Crystal record: K4Sb3 (Cmcm)

This crystal was built from K4As3 (Cmcm; itself made from K4P3 by substitution) by replacing As by Sb.

How was it computed?
We optimised the atoms and lattice with plane-wave PBE in Quantum ESPRESSO, keeping the symmetry. For comparison we relaxed it with the machine-learned potential PET-OMat-S.

Computing times, on virtual CPUs of a shared server
Method | k-points | One run
PBE (Quantum ESPRESSO) | 7×7×2 | 6.6 min on 16 CPUs
PET-OMat-S | n/a | under 1 s on 1 CPU
One run is the wall time to compute the 14-atom cell from scratch, at fixed geometry with those k-points, plus any analysis of its bands, orbitals and charges, which differs between methods.

The density of states is a broadened average over interpolated bands, and can be 20% or more from the value at the Fermi level itself.

Where are the atoms?
The crystal is orthorhombic (Cmcm). Its primitive cell in fractional coordinates:
a, b, c = 6.814, 6.814, 17.051 Å; α, β, γ = 90°, 90°, 132.95°
K 0.1978 0.8022 0.1065
K 0.8022 0.1978 0.8935
K 0.1978 0.8022 0.3935
K 0.8022 0.1978 0.6065
K 0.4748 0.5252 0.25
K 0.5252 0.4748 0.75
K 0.5 0.5 0
K 0.5 0.5 0.5
Sb 0.1046 0.8954 0.6113
Sb 0.8954 0.1046 0.3887
Sb 0.8954 0.1046 0.1113
Sb 0.1046 0.8954 0.8887
Sb 0.7715 0.2285 0.25
Sb 0.2285 0.7715 0.75

What does the calculation predict?
Property | Method and value
Formation energy (eV/atom) | PBE gives −0.433, PET-OMat-S gives −0.417
Volume per atom (Å³) | PBE gives 41.39, PET-OMat-S gives 41.34
Bulk modulus (GPa) | PET-OMat-S gives 14
Density of states within 0.4 eV of E_F (states/eV per atom) | PBE gives 0.34

It has no band gap in PBE, and the states at the Fermi level are mainly Sb p.

What is known of its stability?
At 0 K, PET-OMat-S finds no imaginary vibration in a supercell of 56 atoms.